Relaxed structures: SrCu2O3

A uniaxial stress strained SrCu2O3 along [001]. Positive strain is tensile. The atoms and the rest of the lattice relaxed, so that the only stress is the imposed one.

SrCu2O3 (Pmmn), relaxed in BEEF-vdW (VASP):
{"group": "Pmmn", "origin": 2, "cell": {"a": 4.017, "b": 11.68, "c": 3.578}, "sites": [["Cu", "4e", 0.25, 0.5844, 0.5004], ["O", "2b", 0.25, 0.75, 0.5012], ["O", "4e", 0.25, 0.0805, 0.4996], ["Sr", "2a", 0.25, 0.25, 0.9994]]}

SrCu2O3 (Pmmn), relaxed in HSE12s (our DFT code):
{"group": "Pmmn", "origin": 2, "cell": {"a": 3.937, "b": 11.392, "c": 3.509}, "sites": [["Cu", "4e", 0.25, 0.5843, 0.5002], ["O", "2b", 0.25, 0.75, 0.5002], ["O", "4e", 0.25, 0.0809, 0.4997], ["Sr", "2a", 0.25, 0.25, 0.9998]]}

SrCu2O3 (Pmmn), -0.5% uniaxial strain along [001], relaxed in PBEsol (our DFT code):
{"group": "Pmmn", "origin": 2, "cell": {"a": 3.912, "b": 11.432, "c": 3.476}, "sites": [["Cu", "4e", 0.25, 0.585, 0.5004], ["O", "2b", 0.25, 0.75, 0.501], ["O", "4e", 0.25, 0.0799, 0.4997], ["Sr", "2a", 0.25, 0.25, 0.9994]]}

SrCu2O3 (Pmmn), -0.5% uniaxial strain along [001], relaxed in BEEF-vdW (VASP):
{"group": "Pmmn", "origin": 2, "cell": {"a": 4.018, "b": 11.687, "c": 3.56}, "sites": [["Cu", "4e", 0.25, 0.5844, 0.5004], ["O", "2b", 0.25, 0.75, 0.501], ["O", "4e", 0.25, 0.0804, 0.4997], ["Sr", "2a", 0.25, 0.25, 0.9995]]}

SrCu2O3 (Pmmn), -0.5% uniaxial strain along [001], relaxed in r2SCAN (our DFT code):
{"group": "Cmmm", "cell": {"a": 3.928, "b": 11.476, "c": 3.496}, "sites": [["Cu", "4j", 0, 0.3348, 0.5], ["O", "2c", 0, 0.5, 0.5], ["O", "4j", 0, 0.1702, 0.5], ["Sr", "2a", 0, 0, 0]]}

SrCu2O3 (Pmmn), -0.5% uniaxial strain along [001], relaxed in HSE06 (our DFT code):
{"group": "Pmmn", "origin": 2, "cell": {"a": 3.948, "b": 11.453, "c": 3.515}, "sites": [["Cu", "4e", 0.25, 0.5845, 0.5003], ["O", "2b", 0.25, 0.75, 0.5005], ["O", "4e", 0.25, 0.0805, 0.4996], ["Sr", "2a", 0.25, 0.25, 0.9996]]}

SrCu2O3 (Pmmn), -0.5% uniaxial strain along [001], relaxed in HSE12s (our DFT code):
{"group": "Pmmn", "origin": 2, "cell": {"a": 3.937, "b": 11.4, "c": 3.493}, "sites": [["Cu", "4e", 0.25, 0.5843, 0.5003], ["O", "2b", 0.25, 0.75, 0.5004], ["O", "4e", 0.25, 0.0808, 0.4995], ["Sr", "2a", 0.25, 0.25, 0.9996]]}

SrCu2O3 (Pmmn), -1% uniaxial strain along [001], relaxed in BEEF-vdW (VASP):
{"group": "Pmmn", "origin": 2, "cell": {"a": 4.018, "b": 11.694, "c": 3.542}, "sites": [["Cu", "4e", 0.25, 0.5844, 0.5002], ["O", "2b", 0.25, 0.75, 0.5006], ["O", "4e", 0.25, 0.0803, 0.4998], ["Sr", "2a", 0.25, 0.25, 0.9997]]}

SrCu2O3 (Pmmn), -1% uniaxial strain along [001], relaxed in r2SCAN (our DFT code):
{"group": "Cmmm", "cell": {"a": 3.929, "b": 11.483, "c": 3.479}, "sites": [["Cu", "4j", 0, 0.3347, 0.5], ["O", "2c", 0, 0.5, 0.5], ["O", "4j", 0, 0.1703, 0.5], ["Sr", "2a", 0, 0, 0]]}

SrCu2O3 (Pmmn), -1% uniaxial strain along [001], relaxed in HSE06 (our DFT code):
{"group": "Pmmn", "origin": 2, "cell": {"a": 3.948, "b": 11.459, "c": 3.497}, "sites": [["Cu", "4e", 0.25, 0.5845, 0.5002], ["O", "2b", 0.25, 0.75, 0.5003], ["O", "4e", 0.25, 0.0804, 0.4997], ["Sr", "2a", 0.25, 0.25, 0.9998]]}

SrCu2O3 (Pmmn), -1% uniaxial strain along [001], relaxed in HSE12s (our DFT code):
{"group": "Pmmn", "origin": 2, "cell": {"a": 3.938, "b": 11.406, "c": 3.475}, "sites": [["Cu", "4e", 0.25, 0.5843, 0.5002], ["O", "2b", 0.25, 0.75, 0.5002], ["O", "4e", 0.25, 0.0807, 0.4997], ["Sr", "2a", 0.25, 0.25, 0.9998]]}

SrCu2O3 (Pmmn), -1.5% uniaxial strain along [001], relaxed in PBEsol (our DFT code):
{"group": "Pmmn", "origin": 2, "cell": {"a": 3.914, "b": 11.446, "c": 3.441}, "sites": [["Cu", "4e", 0.25, 0.585, 0.5002], ["O", "2b", 0.25, 0.75, 0.5004], ["O", "4e", 0.25, 0.0796, 0.4999], ["Sr", "2a", 0.25, 0.25, 0.9998]]}

SrCu2O3 (Pmmn), -1.5% uniaxial strain along [001], relaxed in BEEF-vdW (VASP):
{"group": "Pmmn", "origin": 2, "cell": {"a": 4.019, "b": 11.701, "c": 3.524}, "sites": [["Cu", "4e", 0.25, 0.5844, 0.4999], ["O", "2b", 0.25, 0.75, 0.4998], ["O", "4e", 0.25, 0.0802, 0.5001], ["Sr", "2a", 0.25, 0.25, 0.0001]]}

SrCu2O3 (Pmmn), -1.5% uniaxial strain along [001], relaxed in r2SCAN (our DFT code):
{"group": "Cmmm", "cell": {"a": 3.93, "b": 11.49, "c": 3.461}, "sites": [["Cu", "4j", 0, 0.3347, 0.5], ["O", "2c", 0, 0.5, 0.5], ["O", "4j", 0, 0.1704, 0.5], ["Sr", "2a", 0, 0, 0]]}

SrCu2O3 (Pmmn), -1.5% uniaxial strain along [001], relaxed in HSE06 (our DFT code):
{"group": "Pmmn", "origin": 2, "cell": {"a": 3.949, "b": 11.467, "c": 3.479}, "sites": [["Cu", "4e", 0.25, 0.5845, 0.4999], ["O", "2b", 0.25, 0.75, 0.4998], ["O", "4e", 0.25, 0.0802, 0.5], ["Sr", "2a", 0.25, 0.25, 0.0001]]}

SrCu2O3 (Pmmn), -1.5% uniaxial strain along [001], relaxed in HSE12s (our DFT code):
{"group": "Pmmn", "origin": 2, "cell": {"a": 3.938, "b": 11.415, "c": 3.458}, "sites": [["Cu", "4e", 0.25, 0.5843, 0.4999], ["O", "2b", 0.25, 0.75, 0.4998], ["O", "4e", 0.25, 0.0805, 0.5001], ["Sr", "2a", 0.25, 0.25, 0.0001]]}

SrCu2O3 (Pmmn), -1.5% uniaxial strain along [001], other dimensions held, relaxed in PBEsol (our DFT code):
{"group": "Pmmn", "origin": 2, "cell": {"a": 3.911, "b": 11.424, "c": 3.441}, "sites": [["Cu", "4e", 0.25, 0.5849, 0.5004], ["O", "2b", 0.25, 0.75, 0.5009], ["O", "4e", 0.25, 0.0798, 0.4997], ["Sr", "2a", 0.25, 0.25, 0.9994]]}

SrCu2O3 (Pmmn), -1.5% uniaxial strain along [001], other dimensions held, relaxed in BEEF-vdW (VASP):
{"group": "Pmmn", "origin": 2, "cell": {"a": 4.017, "b": 11.679, "c": 3.524}, "sites": [["Cu", "4e", 0.25, 0.5844, 0.5004], ["O", "2b", 0.25, 0.75, 0.501], ["O", "4e", 0.25, 0.0803, 0.4997], ["Sr", "2a", 0.25, 0.25, 0.9995]]}

SrCu2O3 (Pmmn), -1.5% uniaxial strain along [001], other dimensions held, relaxed in r2SCAN (our DFT code):
{"group": "Cmmm", "cell": {"a": 3.927, "b": 11.469, "c": 3.461}, "sites": [["Cu", "4j", 0, 0.3347, 0.5], ["O", "2c", 0, 0.5, 0.5], ["O", "4j", 0, 0.1702, 0.5], ["Sr", "2a", 0, 0, 0]]}

SrCu2O3 (Pmmn), -1.5% uniaxial strain along [001], other dimensions held, relaxed in HSE06 (our DFT code):
{"group": "Pmmn", "origin": 2, "cell": {"a": 3.947, "b": 11.446, "c": 3.479}, "sites": [["Cu", "4e", 0.25, 0.5844, 0.5004], ["O", "2b", 0.25, 0.75, 0.5007], ["O", "4e", 0.25, 0.0804, 0.4996], ["Sr", "2a", 0.25, 0.25, 0.9995]]}

SrCu2O3 (Pmmn), -1.5% uniaxial strain along [001], other dimensions held, relaxed in HSE12s (our DFT code):
{"group": "Pmmn", "origin": 2, "cell": {"a": 3.937, "b": 11.393, "c": 3.458}, "sites": [["Cu", "4e", 0.25, 0.5843, 0.5005], ["O", "2b", 0.25, 0.75, 0.5008], ["O", "4e", 0.25, 0.0807, 0.4994], ["Sr", "2a", 0.25, 0.25, 0.9994]]}
